Computed properties of TiCrAlC (P63mc)

The starting structure is that of Ti2AlC (P6_3/mmc), with half of the Ti replaced by Cr in one ordered arrangement.

We optimised the atoms and lattice with plane-wave PBE in VASP, keeping the symmetry. For comparison we relaxed it with the machine-learned potential PET-OMat-S.

Computing times, on virtual CPUs of a shared server
Method | k-points | One run
PBE (VASP) | 16×16×3 | not given
r2SCAN (GPAW) | 16×16×3 | 2 min on 4 CPUs
PET-OMat-S | n/a | under 1 s on 1 CPU
One run is the wall time to compute the 8-atom cell from scratch, at fixed geometry with those k-points, plus any analysis of its bands, orbitals and charges, which differs between methods.

The density of states is a broadened average over interpolated bands, and can be 20% or more from the value at the Fermi level itself. The properties listed below are for a state with no moment on Cr. The formation energy's elemental references include diamond-cubic C.

The crystal is hexagonal (P63mc). Its primitive cell in fractional coordinates:
a, b, c = 2.943, 2.943, 13.205 Å; α, β, γ = 90°, 90°, 120°
C 0 0 0.0078
C 0 0 0.5078
Al 0.3333 0.6667 0.2413
Al 0.6667 0.3333 0.7413
Ti 0.3333 0.6667 0.9161
Ti 0.6667 0.3333 0.4161
Cr 0.6667 0.3333 0.0848
Cr 0.3333 0.6667 0.5848

Property | PBE | PET-OMat-S
Formation energy (eV/atom) | −0.482 | −0.479
Volume per atom (Å³) | 12.38 | 12.46
Bulk modulus (GPa) | n/a | 141
Density of states at E_F (states/eV per atom) | 0.58 | n/a

It has no band gap in PBE, and the states at the Fermi level are mainly Cr d and Ti d.

At 0 K, PET-OMat-S finds no imaginary vibration in a supercell of 32 atoms.